Relaxed structures: SrHg

In SrHg, every Sr atom was replaced by Ca, Ba or Lu. Each began in the structure of SrHg, and the atoms and the lattice relaxed within its symmetry.

SrHg (Pm-3m), relaxed in PBEsol (VASP):
{"group": "Pm-3m", "cell": {"a": 3.92}, "sites": [["Hg", "1a", 0, 0, 0], ["Sr", "1b", 0.5, 0.5, 0.5]]}

SrHg (Pm-3m), relaxed in PBE+D3 (GPAW):
{"group": "Pm-3m", "cell": {"a": 3.954}, "sites": [["Hg", "1a", 0, 0, 0], ["Sr", "1b", 0.5, 0.5, 0.5]]}

CaHg (Pm-3m), relaxed in PBE+D3 (GPAW):
{"group": "Pm-3m", "cell": {"a": 3.755}, "sites": [["Ca", "1b", 0.5, 0.5, 0.5], ["Hg", "1a", 0, 0, 0]]}

BaHg (Pm-3m), relaxed in PBEsol (VASP):
{"group": "Pm-3m", "cell": {"a": 4.083}, "sites": [["Ba", "1b", 0.5, 0.5, 0.5], ["Hg", "1a", 0, 0, 0]]}

BaHg (Pm-3m), relaxed in PBE+D3 (GPAW):
{"group": "Pm-3m", "cell": {"a": 4.15}, "sites": [["Ba", "1b", 0.5, 0.5, 0.5], ["Hg", "1a", 0, 0, 0]]}

LuHg (Pm-3m), relaxed in PBEsol (VASP):
{"group": "Pm-3m", "cell": {"a": 3.593}, "sites": [["Hg", "1a", 0, 0, 0], ["Lu", "1b", 0.5, 0.5, 0.5]]}

LuHg (Pm-3m), relaxed in PBE+D3 (GPAW):
{"group": "Pm-3m", "cell": {"a": 3.619}, "sites": [["Hg", "1a", 0, 0, 0], ["Lu", "1b", 0.5, 0.5, 0.5]]}

BaHg (Pm-3m), held on the lattice of SrHg, relaxed in PBEsol (VASP):
{"group": "Pm-3m", "cell": {"a": 3.92}, "sites": [["Ba", "1b", 0.5, 0.5, 0.5], ["Hg", "1a", 0, 0, 0]]}

BaHg (Pm-3m), held on the lattice of SrHg, relaxed in PBE+D3 (GPAW):
{"group": "Pm-3m", "cell": {"a": 3.954}, "sites": [["Ba", "1b", 0.5, 0.5, 0.5], ["Hg", "1a", 0, 0, 0]]}

BaHg (Pm-3m), held on the lattice of SrHg, relaxed in r2SCAN (VASP):
{"group": "Pm-3m", "cell": {"a": 3.97}, "sites": [["Ba", "1b", 0.5, 0.5, 0.5], ["Hg", "1a", 0, 0, 0]]}
